Relaxed structures: Rh4CoNi5

Films of Rh4CoNi5 with (100) faces were cut to different thicknesses. Each has the bulk's composition, and bare surfaces. Indices refer to the conventional cell of the ordered crystal (C2/m). The in-plane lattice was held at the bulk's, and all atoms relaxed.

The (100) surface of Rh4CoNi5 (C2/m), 6.4 Å film, spin-polarized, relaxed in r2SCAN:
10
Lattice="3.665 0 0 0 5.1375 0 0 0 18.0853" pbc="T T F"
Rh 1.833 1.301 6.56
Ni 1.833 3.959 6.664
Rh 0 2.712 7.725
Ni 0 0.095 7.786
Co 1.833 1.448 9.043
Ni 1.833 4.017 9.043
Ni 0 2.802 10.3
Rh 0 0.184 10.36
Ni 1.833 4.075 11.422
Rh 1.833 1.595 11.526

The (100) surface of Rh4CoNi5 (C2/m), 6.4 Å film, spin-polarized, relaxed in PBEsol:
10
Lattice="3.6273 0 0 0 5.0909 0 0 0 18.0853" pbc="T T F"
Rh 1.814 1.357 6.573
Ni 1.814 3.997 6.659
Rh 0 2.72 7.708
Ni 0 0.146 7.83
Co 1.814 1.435 9.043
Ni 1.814 3.981 9.043
Ni 0 2.724 10.255
Rh 0 0.151 10.378
Ni 1.814 3.965 11.427
Rh 1.814 1.513 11.513

The (100) surface of Rh4CoNi5 (C2/m), 19.1 Å film, spin-polarized, relaxed in r2SCAN:
30
Lattice="3.665 0 0 0 5.1375 0 0 0 30.8377" pbc="T T F"
Rh 1.833 1.319 6.484
Ni 1.833 3.974 6.614
Ni 0 0.106 7.696
Rh 0 2.712 7.699
Co 1.833 1.436 8.971
Ni 1.833 4.011 9.001
Rh 0 0.183 10.23
Ni 0 2.798 10.249
Rh 1.833 1.527 11.531
Ni 1.833 4.099 11.556
Ni 0 0.245 12.839
Rh 0 2.82 12.861
Ni 1.833 1.542 14.132
Rh 1.833 4.162 14.191
Ni 0 0.328 15.419
Co 0 2.897 15.419
Rh 1.833 1.631 16.646
Ni 1.833 4.251 16.706
Ni 0 0.411 17.999
Rh 0 2.973 17.977
Ni 1.833 1.695 19.282
Rh 1.833 4.267 19.307
Rh 0 0.473 20.608
Ni 0 2.996 20.589
Ni 1.833 1.782 21.837
Co 1.833 4.358 21.867
Ni 0 0.55 23.142
Rh 0 3.082 23.139
Ni 1.833 1.819 24.224
Rh 1.833 4.474 24.354

The (100) surface of Rh4CoNi5 (C2/m), 19.1 Å film, spin-polarized, relaxed in PBEsol:
30
Lattice="3.6273 0 0 0 5.0909 0 0 0 30.8377" pbc="T T F"
Rh 1.814 1.371 6.563
Ni 1.814 3.999 6.658
Rh 0 2.719 7.737
Ni 0 0.143 7.787
Co 1.814 1.437 9.035
Ni 1.814 3.978 9.054
Rh 0 0.164 10.294
Ni 0 2.733 10.267
Rh 1.814 1.494 11.583
Ni 1.814 4.037 11.578
Ni 0 0.268 12.879
Rh 0 2.815 12.872
Ni 1.814 1.569 14.176
Rh 1.814 4.143 14.178
Ni 0 0.325 15.419
Co 0 2.87 15.419
Rh 1.814 1.598 16.659
Ni 1.814 4.172 16.661
Ni 0 0.382 17.959
Rh 0 2.926 17.966
Ni 1.814 1.704 19.26
Rh 1.814 4.247 19.254
Rh 0 0.486 20.544
Ni 0 3.008 20.571
Ni 1.814 1.763 21.783
Co 1.814 4.304 21.802
Ni 0 0.507 23.051
Rh 0 3.022 23.101
Ni 1.814 1.742 24.18
Rh 1.814 4.37 24.275
